Relaxed structures: Ru4Cu3Al3

Biaxial strain was applied to Ru4Cu3Al3 in the (001) plane. Positive strain is tensile. Indices refer to the conventional cell of the ordered crystal (C2/m). On the tetragonal axes of the simpler crystal in which Al and Cu aren't told apart, (001) is of the type {101}. The atoms and the rest of the lattice relaxed, so that the only stress is the imposed one.

Ru4Cu3Al3 (C2/m), -1.5% biaxial strain in the (001) plane, relaxed in r2SCAN (VASP):
{"group": "C2/m", "cell": {"a": 14.686, "b": 2.929, "c": 6.101, "beta": 102.25}, "sites": [["Al", "2a", 0, 0, 0], ["Al", "4i", 0.1952, 0, 0.6105], ["Cu", "2c", 0, 0, 0.5], ["Cu", "4i", 0.2052, 0, 0.0971], ["Ru", "4i", 0.0972, 0.5, 0.8026], ["Ru", "4i", 0.105, 0.5, 0.3022]]}

Ru4Cu3Al3 (C2/m), -1.5% biaxial strain in the (001) plane, relaxed in PBEsol (VASP):
{"group": "C2/m", "cell": {"a": 14.656, "b": 2.927, "c": 6.068, "beta": 102.27}, "sites": [["Al", "2a", 0, 0, 0], ["Al", "4i", 0.1954, 0, 0.612], ["Cu", "2c", 0, 0, 0.5], ["Cu", "4i", 0.2047, 0, 0.0963], ["Ru", "4i", 0.097, 0.5, 0.8027], ["Ru", "4i", 0.1049, 0.5, 0.3021]]}

Ru4Cu3Al3 (C2/m), +1.5% biaxial strain in the (001) plane, relaxed in r2SCAN (VASP):
{"group": "C2/m", "cell": {"a": 15.134, "b": 3.018, "c": 5.851, "beta": 101.96}, "sites": [["Al", "2a", 0, 0, 0], ["Al", "4i", 0.1934, 0, 0.6102], ["Cu", "2c", 0, 0, 0.5], ["Cu", "4i", 0.2058, 0, 0.0998], ["Ru", "4i", 0.0969, 0.5, 0.8055], ["Ru", "4i", 0.1042, 0.5, 0.2994]]}

Ru4Cu3Al3 (C2/m), +1.5% biaxial strain in the (001) plane, relaxed in PBEsol (VASP):
{"group": "C2/m", "cell": {"a": 15.103, "b": 3.016, "c": 5.813, "beta": 101.96}, "sites": [["Al", "2a", 0, 0, 0], ["Al", "4i", 0.1936, 0, 0.6115], ["Cu", "2c", 0, 0, 0.5], ["Cu", "4i", 0.2055, 0, 0.0994], ["Ru", "4i", 0.0968, 0.5, 0.8059], ["Ru", "4i", 0.1041, 0.5, 0.2993]]}

Ru4Cu3Al3 (C2/m), +3% biaxial strain in the (001) plane, relaxed in r2SCAN (VASP) (doubtful: two programs disagree under PBEsol):
{"group": "C2/m", "cell": {"a": 15.358, "b": 3.063, "c": 5.743, "beta": 101.91}, "sites": [["Al", "2a", 0, 0, 0], ["Al", "4i", 0.1925, 0, 0.6101], ["Cu", "2c", 0, 0, 0.5], ["Cu", "4i", 0.2062, 0, 0.1015], ["Ru", "4i", 0.0967, 0.5, 0.807], ["Ru", "4i", 0.1037, 0.5, 0.2982]]}

Ru4Cu3Al3 (C2/m), +3% biaxial strain in the (001) plane, relaxed in PBEsol (VASP) (doubtful: two programs disagree under PBEsol):
{"group": "C2/m", "cell": {"a": 15.327, "b": 3.06, "c": 5.705, "beta": 101.89}, "sites": [["Al", "2a", 0, 0, 0], ["Al", "4i", 0.1926, 0, 0.6113], ["Cu", "2c", 0, 0, 0.5], ["Cu", "4i", 0.2059, 0, 0.1014], ["Ru", "4i", 0.0967, 0.5, 0.8074], ["Ru", "4i", 0.1036, 0.5, 0.2982]]}

Ru4Cu3Al3 (C2/m), +3% biaxial strain in the (001) plane, other dimensions held, relaxed in r2SCAN (VASP):
{"group": "C2/m", "cell": {"a": 15.358, "b": 3.063, "c": 5.976, "beta": 102.42}, "sites": [["Al", "2a", 0, 0, 0], ["Al", "4i", 0.1908, 0, 0.6093], ["Cu", "2c", 0, 0, 0.5], ["Cu", "4i", 0.2052, 0, 0.1001], ["Ru", "4i", 0.0962, 0.5, 0.8064], ["Ru", "4i", 0.1033, 0.5, 0.2979]]}

Ru4Cu3Al3 (C2/m), +3% biaxial strain in the (001) plane, other dimensions held, relaxed in PBEsol (VASP):
{"group": "C2/m", "cell": {"a": 15.326, "b": 3.06, "c": 5.941, "beta": 102.43}, "sites": [["Al", "2a", 0, 0, 0], ["Al", "4i", 0.1909, 0, 0.6109], ["Cu", "2c", 0, 0, 0.5], ["Cu", "4i", 0.2049, 0, 0.0994], ["Ru", "4i", 0.096, 0.5, 0.8069], ["Ru", "4i", 0.1033, 0.5, 0.2979]]}
